Relaxed structures: Li2SrTa2O7

A uniaxial stress strained Li2SrTa2O7 along [001]. Positive strain is tensile. The atoms and the rest of the lattice relaxed, so that the only stress is the imposed one.

Li2SrTa2O7 (I4/mmm), relaxed in PBE (VASP):
{"group": "I4/mmm", "cell": {"a": 3.978, "c": 18.493}, "sites": [["Li", "4d", 0, 0.5, 0.25], ["O", "2b", 0, 0, 0.5], ["O", "4e", 0, 0, 0.2832], ["O", "8g", 0, 0.5, 0.104], ["Sr", "2a", 0, 0, 0], ["Ta", "4e", 0, 0, 0.3856]]}

Li2SrTa2O7 (I4/mmm), relaxed in r2SCAN (GPAW):
{"group": "I4/mmm", "cell": {"a": 3.95, "c": 18.274}, "sites": [["Li", "4d", 0, 0.5, 0.25], ["O", "2b", 0, 0, 0.5], ["O", "4e", 0, 0, 0.2826], ["O", "8g", 0, 0.5, 0.1042], ["Sr", "2a", 0, 0, 0], ["Ta", "4e", 0, 0, 0.3852]]}

Li2SrTa2O7 (I4/mmm), -1.5% uniaxial strain along [001], relaxed in PBE (VASP):
{"group": "I4/mmm", "cell": {"a": 3.987, "c": 18.211}, "sites": [["Li", "4d", 0, 0.5, 0.25], ["O", "2b", 0, 0, 0.5], ["O", "4e", 0, 0, 0.2809], ["O", "8g", 0, 0.5, 0.1052], ["Sr", "2a", 0, 0, 0], ["Ta", "4e", 0, 0, 0.3846]]}

Li2SrTa2O7 (I4/mmm), -1.5% uniaxial strain along [001], relaxed in r2SCAN (GPAW):
{"group": "I4/mmm", "cell": {"a": 3.959, "c": 18.0}, "sites": [["Li", "4d", 0, 0.5, 0.25], ["O", "2b", 0, 0, 0.5], ["O", "4e", 0, 0, 0.2802], ["O", "8g", 0, 0.5, 0.1055], ["Sr", "2a", 0, 0, 0], ["Ta", "4e", 0, 0, 0.3841]]}

Li2SrTa2O7 (I4/mmm), +1.5% uniaxial strain along [001], relaxed in PBE (VASP):
{"group": "I4/mmm", "cell": {"a": 3.97, "c": 18.765}, "sites": [["Li", "4d", 0, 0.5, 0.25], ["O", "2b", 0, 0, 0.5], ["O", "4e", 0, 0, 0.2853], ["O", "8g", 0, 0.5, 0.1029], ["Sr", "2a", 0, 0, 0], ["Ta", "4e", 0, 0, 0.3866]]}

Li2SrTa2O7 (I4/mmm), +3% uniaxial strain along [001], relaxed in PBE (VASP):
{"group": "I4/mmm", "cell": {"a": 3.961, "c": 19.043}, "sites": [["Li", "4d", 0, 0.5, 0.25], ["O", "2b", 0, 0, 0.5], ["O", "4e", 0, 0, 0.2873], ["O", "8g", 0, 0.5, 0.1019], ["Sr", "2a", 0, 0, 0], ["Ta", "4e", 0, 0, 0.3874]]}

Li2SrTa2O7 (I4/mmm), +3% uniaxial strain along [001], other dimensions held, relaxed in PBE (VASP):
{"group": "I4/mmm", "cell": {"a": 3.978, "c": 19.043}, "sites": [["Li", "4d", 0, 0.5, 0.25], ["O", "2b", 0, 0, 0.5], ["O", "4e", 0, 0, 0.2876], ["O", "8g", 0, 0.5, 0.1018], ["Sr", "2a", 0, 0, 0], ["Ta", "4e", 0, 0, 0.3877]]}
